Relaxed structures: W5S7Se3

Sheets with different numbers of layers were taken from layered W5S7Se3, stacked as in the bulk. Each sheet stands free in vacuum, and its atoms and in-plane lattice relaxed.

A sheet of W5S7Se3 (Cm), 1 layer, relaxed in r2SCAN+D3(BJ):
15
Lattice="3.2102 0 0 -1.6051 13.8729 0 0 0 16.5169" pbc="T T F"
Se 1.605 10.172 6.522
S 0 1.861 6.708
S 1.605 4.617 6.714
S 0 7.356 6.734
S 0 12.989 6.741
W 1.605 8.309 8.248
W 0 11.108 8.239
W 0 0.035 8.276
W 1.605 2.776 8.26
W 0 5.515 8.276
S 0 1.877 9.816
S 1.605 4.598 9.821
S 1.605 10.173 9.757
Se 0 7.393 9.973
Se 0 12.952 9.98

A sheet of W5S7Se3 (Cm), 1 layer, relaxed in rVV10:
15
Lattice="3.2532 0 0 -1.6266 14.0565 0 0 0 16.5169" pbc="T T F"
Se 1.627 10.307 6.485
S 0 1.886 6.683
S 1.627 4.678 6.69
S 0 7.453 6.711
S 0 13.161 6.718
W 1.627 8.419 8.246
W 0 11.256 8.238
W 0 0.036 8.276
W 1.627 2.813 8.259
W 0 5.587 8.276
S 0 1.902 9.839
S 1.627 4.658 9.844
S 1.627 10.308 9.778
Se 0 7.491 10.007
Se 0 13.124 10.014

A sheet of W5S7Se3 (Cm), 2 layers, relaxed in r2SCAN+D3(BJ):
30
Lattice="3.2094 0 0 -1.6047 13.8684 0 0 0 22.8806" pbc="T T F"
Se 1.605 10.169 6.524
S 0 1.872 6.72
S 1.605 4.618 6.732
S 0 7.351 6.742
S 0 12.99 6.741
W 0 11.109 8.239
W 0 0.041 8.278
W 1.605 2.779 8.278
W 0 5.515 8.293
W 1.605 8.308 8.253
S 0 1.874 9.831
S 1.605 4.599 9.841
S 1.605 10.173 9.756
Se 0 7.398 9.98
Se 0 12.955 9.976
Se 0 10.994 12.895
S 1.605 2.691 13.048
S 0 5.452 13.058
S 1.605 8.199 13.101
S 1.605 13.814 13.098
W 1.605 0.871 14.627
W 0 3.608 14.6
W 1.605 6.346 14.625
W 0 9.14 14.62
W 1.605 11.939 14.604
S 0 11.006 16.126
S 1.605 2.715 16.159
S 0 5.425 16.166
Se 1.605 8.214 16.338
Se 1.605 13.79 16.335

A sheet of W5S7Se3 (Cm), 2 layers, relaxed in rVV10:
30
Lattice="3.2559 0 0 -1.628 14.0666 0 0 0 22.8806" pbc="T T F"
Se 1.628 10.316 6.472
S 0 1.903 6.683
S 1.628 4.686 6.697
S 0 7.455 6.706
S 0 13.179 6.703
W 1.628 8.427 8.236
W 0 11.271 8.221
W 0 0.046 8.261
W 1.628 2.821 8.264
W 0 5.595 8.281
S 0 1.903 9.841
S 1.628 10.32 9.76
S 1.628 4.666 9.853
Se 0 7.506 10.002
Se 0 13.143 9.994
Se 0 11.148 12.875
S 1.628 2.727 13.034
S 0 5.528 13.046
S 1.628 8.315 13.094
S 1.628 14.01 13.091
W 1.628 0.883 14.64
W 0 3.657 14.61
W 1.628 6.434 14.638
W 0 9.268 14.636
W 1.628 12.107 14.619
S 1.628 2.753 16.193
S 0 5.499 16.2
S 0 11.161 16.163
Se 1.628 8.327 16.388
Se 1.628 13.987 16.383
